Tetragonal MgCoAu2B from first principles

MgCoAu2B was modelled from MgCoNi2B (P4/mmm) by replacing Ni by Cu, then replacing Cu by Au.

Structure relaxed by r2SCAN in our DFT code. Also run on that structure: PBEsol+SOC (VASP). Relaxed separately: the hybrid HSE06 (our DFT code) and PBEsol (our DFT code).

Computing times, on virtual CPUs of a shared Intel Xeon server
Method | k-points | One run
r2SCAN (our DFT code) | 10×10×10 | 3.1 min on 1 CPU
r2SCAN (VASP) | 10×10×10 | not given
PBEsol (our DFT code) | 10×10×10 | 1.8 min on 1 CPU
PBEsol+SOC (VASP) | 10×10×10 | not given
r2SCAN (our DFT code, second run) | 10×10×10 | 1.8 min on 1 CPU
HSE06 (our DFT code) | 10×10×10 | 91 s on 16 CPUs
PBEsol+DMFT (w2dynamics) | 14×12×12 | not given
One run is the wall time to compute the 5-atom cell from scratch, at fixed geometry with those k-points, plus any analysis of its bands, orbitals and charges, which differs between methods. DMFT's k-points and times are for primitive cells, which can have fewer atoms, and one run covers its bands and all the iterations of its loop.

A machine-learned potential finds that this structure, once disturbed, distorts and gains at least 96 meV per atom. r2SCAN tends to overstate a metal's moments. HSE06 tends to make a metal's bands too wide and its moments too large, so a GGA is often nearer to measurement. The density of states is a broadened average over interpolated bands, and can be 20% or more from the value at the Fermi level itself. The spins were started parallel, and another order may lie lower.

The crystal is tetragonal (P4/mmm). Its primitive cell in extended XYZ format, in Å:
5
Lattice="4.3317 0 0 0 4.3317 0 0 0 3.939" pbc="T T T"
B 2.166 2.166 1.97
Mg 0 0 0
Co 2.166 2.166 0
Au 0 2.166 1.97
Au 2.166 0 1.97

Property | r2SCAN | HSE06 | PBEsol | PBEsol+SOC
Formation energy (eV/atom) | 0.019 | −0.037 | −0.024 | n/a
Spin moment per atom (μB) | 0.34 | 0.40 | 0.17 | 0.20
Volume per atom (Å³) | 14.78 | 15.01 | 14.26 | n/a
Density of states at E_F (states/eV per atom) | 0.27 | 0.23 | 0.56 | 0.56
Highest phonon at Γ (cm⁻¹) | n/a | n/a | 635 | n/a

It has no band gap in r2SCAN. It has none in HSE06 either. Local-orbital PBEsol in the program CP2K has no result, as it didn't converge within the allowed steps. Dynamical mean-field theory (PBEsol+DMFT in w2dynamics; U = 7.3 eV and J = 0.88 eV on Co d) describes the paramagnet at 600 K. Such results depend on U and J. The paramagnet is a Fermi liquid. It has a mass enhancement of 2.2 and unscreened d moments of up to 0.7 μB.

At 0 K, PBEsol finds it unstable, with imaginary vibration at the zone centre (down to 56i cm⁻¹).